Relaxed structures: HfPdTe4

In HfPdTe4, every Te atom was replaced by S or Se. Each began in the structure of HfPdTe4, and the atoms and the lattice relaxed within its symmetry.

HfPdSe4 (P2/m), unstable to distortion according to a learned potential, relaxed in rev-vdW-DF2 (VASP):
{"group": "P2/m", "cell": {"a": 5.886, "b": 3.753, "c": 6.165, "beta": 91.68}, "sites": [["Hf", "1a", 0, 0, 0], ["Pd", "1f", 0, 0.5, 0.5], ["Se", "2m", 0.2525, 0, 0.6508], ["Se", "2n", 0.273, 0.5, 0.1741]]}

HfPdSe4 (P2/m), held on the lattice of HfPdTe4, relaxed in rev-vdW-DF2 (VASP):
{"group": "P2/m", "cell": {"a": 6.169, "b": 4.023, "c": 6.713, "beta": 91.08}, "sites": [["Hf", "1a", 0, 0, 0], ["Pd", "1f", 0, 0.5, 0.5], ["Se", "2m", 0.2175, 0, 0.6505], ["Se", "2n", 0.2358, 0.5, 0.1781]]}
